Computed properties of MgLaPt2Al2 (P-3m1)

The starting structure is a calculated one from the Alexandria database (agm004743262).

How was it computed?
VASP relaxed the cell in r2SCAN, with PBE PAW potentials (Mg, Al, La, Pt), a 450 eV cutoff, Gaussian smearing of 0.1 eV. A copy was also relaxed with PBEsol (VASP) and the machine-learned potential MACE-MPA-0.

Computing times, on virtual CPUs of a shared Intel Xeon server
Method | k-points | One run
r2SCAN (VASP) | 10×10×6 | 1.9 min on 2 CPUs
PBEsol (VASP) | 10×10×6 | 1.9 min on 1 CPU
MGGAC (VASP) | 10×10×6 | 3.5 min on 1 CPU
MACE-MPA-0 | n/a | under 1 s on 1 CPU
One run is the wall time to compute the 6-atom cell from scratch, at fixed geometry with those k-points, plus any analysis of its bands, orbitals and charges, which differs between methods.

The density of states is a broadened average over interpolated bands, and can be 20% or more from the value at the Fermi level itself.

What does the calculation predict?
Method | Formation energy (eV/atom) | Volume per atom (Å³) | Bulk modulus (GPa) | Density of states at E_F (states/eV per atom)
r2SCAN | −1.050 | 19.77 | n/a | 0.52
PBEsol | −0.930 | 19.31 | n/a | 0.60
MACE-MPA-0 | −0.974 | 20.03 | 85 | n/a

It has no band gap in r2SCAN.

What is known of its stability?
At 0 K, MACE-MPA-0 finds no imaginary vibration in a supercell of 24 atoms.

Where are the atoms?
The crystal is trigonal (P-3m1). Its primitive cell in fractional coordinates:
a, b, c = 4.375, 4.375, 7.158 Å; α, β, γ = 90°, 90°, 120°
Mg 0 0 0.5
Al 0.6667 0.3333 0.6731
Al 0.3333 0.6667 0.3269
La 0 0 0
Pt 0.6667 0.3333 0.2976
Pt 0.3333 0.6667 0.7024